Trigonal Co6Pd2SiGe3 from first principles

This crystal was modelled from Co6Ni2SiGe3 (P3m1; itself made from Co2Ge by substitution) by replacing Ni by Pd.

Method
The geometry is from PBEsol (VASP, 500 eV cutoff) under symmetry constraints. Single-point runs followed with LDA (GPAW). Values from the machine-learned potential PET-OMat-S follow a separate relaxation.

Computing times, on virtual CPUs of a shared Intel Xeon server
Method | k-points | One run
PBEsol (VASP) | 10×10×4 | not given
LDA (GPAW) | 10×10×4 | 15 min on 8 CPUs
PET-OMat-S | n/a | under 1 s on 1 CPU
One run is the wall time to compute the 12-atom cell from scratch, at fixed geometry with those k-points, plus any analysis of its bands, orbitals and charges, which differs between methods.

A machine-learned potential finds that this structure, once disturbed, distorts and gains at least 11 meV per atom. The density of states is a broadened average over interpolated bands, and can be 20% or more from the value at the Fermi level itself. The spins were started parallel, and another order may lie lower.

Structure
Trigonal, P3m1 (No. 156), with a = 3.960 Å, c = 10.573 Å
Si 1b (1/3, 2/3, 0.6096)
Co 1c (2/3, 1/3, 0.1522), 1a (0, 0, 0.2686), 1b (1/3, 2/3, 0.3886), 1c (2/3, 1/3, 0.6051), 1a (0, 0, 0.7295), 1a (0, 0, 0.4987)
Pd 1a (0, 0, 0.0202), 1b (1/3, 2/3, 0.8820)
Ge 1b (1/3, 2/3, 0.1480), 1c (2/3, 1/3, 0.3744), 1c (2/3, 1/3, 0.8232)

Stability
At 0 K, PET-OMat-S finds almost no stiffness against one strain.

Properties
Property | Method and value
Formation energy (eV/atom) | PBEsol gives −0.264, PET-OMat-S gives −0.196
Spin moment per atom (μB) | PBEsol gives 0.14, LDA gives 0.00
Volume per atom (Å³) | PBEsol gives 11.97, PET-OMat-S gives 12.75
Density of states within 0.4 eV of E_F (states/eV per atom) | PBEsol gives 0.98, LDA gives 0.95

It has no band gap in PBEsol, and the states at the Fermi level are mainly Co d. Local-orbital PBEsol in the program CP2K has no result, as it didn't converge within the allowed steps.